Relaxed structures: Au4CuBi4

Hydrostatic pressure was applied to Au4CuBi4. The atoms and the lattice relaxed at each pressure.

Au4CuBi4 (I-42m), relaxed in r2SCAN (our DFT code):
{"group": "I-42m", "cell": {"a": 6.026, "c": 11.961}, "sites": [["Au", "8i", 0.2495, 0.2495, 0.6215], ["Bi", "8i", 0.2326, 0.2326, 0.3658], ["Cu", "2a", 0, 0, 0]]}

Au4CuBi4 (I-42m), relaxed in vdW-DF3-opt1 (Quantum ESPRESSO):
{"group": "I-42m", "cell": {"a": 5.997, "c": 11.933}, "sites": [["Au", "8i", 0.2494, 0.2494, 0.6213], ["Bi", "8i", 0.2328, 0.2328, 0.3651], ["Cu", "2a", 0, 0, 0]]}

Au4CuBi4 (I-42m), relaxed in r2SCAN+D3(BJ)+SOC (our DFT code):
{"group": "I-42m", "cell": {"a": 5.989, "c": 11.885}, "sites": [["Au", "8i", 0.2498, 0.2498, 0.1219], ["Bi", "8i", 0.2321, 0.2321, 0.3661], ["Cu", "2a", 0, 0, 0]]}

Au4CuBi4 (I-42m), at 2 GPa, relaxed in r2SCAN (our DFT code):
{"group": "I-42m", "cell": {"a": 5.98, "c": 11.874}, "sites": [["Au", "8i", 0.249, 0.249, 0.6217], ["Bi", "8i", 0.233, 0.233, 0.3658], ["Cu", "2a", 0, 0, 0]]}

Au4CuBi4 (I-42m), at 2 GPa, relaxed in PBEsol (our DFT code):
{"group": "I-42m", "cell": {"a": 5.93, "c": 11.799}, "sites": [["Au", "8i", 0.2489, 0.2489, 0.6211], ["Bi", "8i", 0.2332, 0.2332, 0.3649], ["Cu", "2a", 0, 0, 0]]}

Au4CuBi4 (I-42m), at 2 GPa, relaxed in vdW-DF3-opt1 (Quantum ESPRESSO):
{"group": "I-42m", "cell": {"a": 5.953, "c": 11.845}, "sites": [["Au", "8i", 0.2488, 0.2488, 0.6212], ["Bi", "8i", 0.2333, 0.2333, 0.365], ["Cu", "2a", 0, 0, 0]]}

Au4CuBi4 (I-42m), at 2 GPa, relaxed in r2SCAN+D3(BJ)+SOC (our DFT code):
{"group": "I-42m", "cell": {"a": 5.942, "c": 11.802}, "sites": [["Au", "8i", 0.2495, 0.2495, 0.622], ["Bi", "8i", 0.2327, 0.2327, 0.366], ["Cu", "2a", 0, 0, 0]]}

Au4CuBi4 (I-42m), at 2 GPa, relaxed in HSE06 (our DFT code):
{"group": "I-42m", "cell": {"a": 5.979, "c": 11.873}, "sites": [["Au", "8i", 0.2479, 0.2479, 0.6222], ["Bi", "8i", 0.2334, 0.2334, 0.3658], ["Cu", "2a", 0, 0, 0]]}

Au4CuBi4 (I-42m), at 4 GPa, relaxed in r2SCAN (our DFT code):
{"group": "I-42m", "cell": {"a": 5.94, "c": 11.794}, "sites": [["Au", "8i", 0.2483, 0.2483, 0.6215], ["Bi", "8i", 0.2336, 0.2336, 0.3655], ["Cu", "2a", 0, 0, 0]]}

Au4CuBi4 (I-42m), at 4 GPa, relaxed in PBEsol (our DFT code):
{"group": "I-42m", "cell": {"a": 5.892, "c": 11.724}, "sites": [["Au", "8i", 0.248, 0.248, 0.6208], ["Bi", "8i", 0.2339, 0.2339, 0.3645], ["Cu", "2a", 0, 0, 0]]}

Au4CuBi4 (I-42m), at 4 GPa, relaxed in vdW-DF3-opt1 (Quantum ESPRESSO):
{"group": "I-42m", "cell": {"a": 5.913, "c": 11.767}, "sites": [["Au", "8i", 0.248, 0.248, 0.621], ["Bi", "8i", 0.2339, 0.2339, 0.3647], ["Cu", "2a", 0, 0, 0]]}

Au4CuBi4 (I-42m), at 4 GPa, relaxed in r2SCAN+D3(BJ)+SOC (our DFT code):
{"group": "I-42m", "cell": {"a": 5.902, "c": 11.723}, "sites": [["Au", "8i", 0.2489, 0.2489, 0.6219], ["Bi", "8i", 0.2332, 0.2332, 0.3658], ["Cu", "2a", 0, 0, 0]]}

Au4CuBi4 (I-42m), at 4 GPa, relaxed in HSE06 (our DFT code):
{"group": "I-42m", "cell": {"a": 5.935, "c": 11.792}, "sites": [["Au", "8i", 0.2472, 0.2472, 0.622], ["Bi", "8i", 0.2341, 0.2341, 0.3655], ["Cu", "2a", 0, 0, 0]]}

Au4CuBi4 (I-42m), at 6 GPa, relaxed in r2SCAN (our DFT code):
{"group": "I-42m", "cell": {"a": 5.902, "c": 11.723}, "sites": [["Au", "8i", 0.2477, 0.2477, 0.6213], ["Bi", "8i", 0.2342, 0.2342, 0.3653], ["Cu", "2a", 0, 0, 0]]}

Au4CuBi4 (I-42m), at 6 GPa, relaxed in PBEsol (our DFT code):
{"group": "I-42m", "cell": {"a": 5.856, "c": 11.656}, "sites": [["Au", "8i", 0.2474, 0.2474, 0.6207], ["Bi", "8i", 0.2345, 0.2345, 0.3643], ["Cu", "2a", 0, 0, 0]]}

Au4CuBi4 (I-42m), at 6 GPa, relaxed in vdW-DF3-opt1 (Quantum ESPRESSO):
{"group": "I-42m", "cell": {"a": 5.877, "c": 11.696}, "sites": [["Au", "8i", 0.2472, 0.2472, 0.6206], ["Bi", "8i", 0.2346, 0.2346, 0.3644], ["Cu", "2a", 0, 0, 0]]}

Au4CuBi4 (I-42m), at 6 GPa, relaxed in r2SCAN+D3(BJ)+SOC (our DFT code):
{"group": "I-42m", "cell": {"a": 5.865, "c": 11.653}, "sites": [["Au", "8i", 0.2483, 0.2483, 0.6219], ["Bi", "8i", 0.2337, 0.2337, 0.3657], ["Cu", "2a", 0, 0, 0]]}

Au4CuBi4 (I-42m), at 6 GPa, relaxed in HSE06 (our DFT code):
{"group": "I-42m", "cell": {"a": 5.896, "c": 11.719}, "sites": [["Au", "8i", 0.2465, 0.2465, 0.6217], ["Bi", "8i", 0.2349, 0.2349, 0.3652], ["Cu", "2a", 0, 0, 0]]}
